Relaxed structures: Pt2CuAl

In Pt2CuAl, one Al atom in 8 was replaced by Ga or Ge. All runs used one cell of 32 atoms, in which the atoms and the lattice relaxed.

Ga substituting for Al in Pt2CuAl (P4/mmm), 1 in 8, relaxed in r2SCAN (VASP):
{"group": "I4/mmm", "cell": {"a": 7.94, "c": 14.004}, "sites": [["Al", "2b", 0, 0, 0.5], ["Al", "4c", 0, 0.5, 0], ["Al", "4d", 0, 0.5, 0.25], ["Al", "4e", 0, 0, 0.2506], ["Cu", "8f", 0.25, 0.25, 0.25], ["Cu", "8h", 0.25, 0.25, 0], ["Ga", "2a", 0, 0, 0], ["Pt", "16n", 0, 0.2496, 0.3755], ["Pt", "16n", 0, 0.2512, 0.1261]]}

Ga substituting for Al in Pt2CuAl (P4/mmm), 1 in 8, relaxed in PBE (VASP):
{"group": "I4/mmm", "cell": {"a": 7.988, "c": 14.195}, "sites": [["Al", "2b", 0, 0, 0.5], ["Al", "4c", 0, 0.5, 0], ["Al", "4d", 0, 0.5, 0.25], ["Al", "4e", 0, 0, 0.2505], ["Cu", "8f", 0.25, 0.25, 0.25], ["Cu", "8h", 0.2498, 0.2498, 0], ["Ga", "2a", 0, 0, 0], ["Pt", "16n", 0, 0.2495, 0.3756], ["Pt", "16n", 0, 0.2515, 0.1264]]}

Ge substituting for Al in Pt2CuAl (P4/mmm), 1 in 8, relaxed in r2SCAN (VASP):
{"group": "I4/mmm", "cell": {"a": 7.919, "c": 14.105}, "sites": [["Al", "2b", 0, 0, 0.5], ["Al", "4c", 0, 0.5, 0], ["Al", "4d", 0, 0.5, 0.25], ["Al", "4e", 0, 0, 0.2514], ["Cu", "8f", 0.25, 0.25, 0.25], ["Cu", "8h", 0.2481, 0.2481, 0.5], ["Ge", "2a", 0, 0, 0], ["Pt", "16n", 0, 0.25, 0.3752], ["Pt", "16n", 0, 0.2508, 0.1258]]}

Ge substituting for Al in Pt2CuAl (P4/mmm), 1 in 8, relaxed in PBE (VASP):
{"group": "I4/mmm", "cell": {"a": 7.972, "c": 14.273}, "sites": [["Al", "2b", 0, 0, 0.5], ["Al", "4c", 0, 0.5, 0], ["Al", "4d", 0, 0.5, 0.25], ["Al", "4e", 0, 0, 0.2512], ["Cu", "8f", 0.25, 0.25, 0.25], ["Cu", "8h", 0.2481, 0.2481, 0.5], ["Ge", "2a", 0, 0, 0], ["Pt", "16n", 0, 0.2499, 0.3753], ["Pt", "16n", 0, 0.2511, 0.126]]}
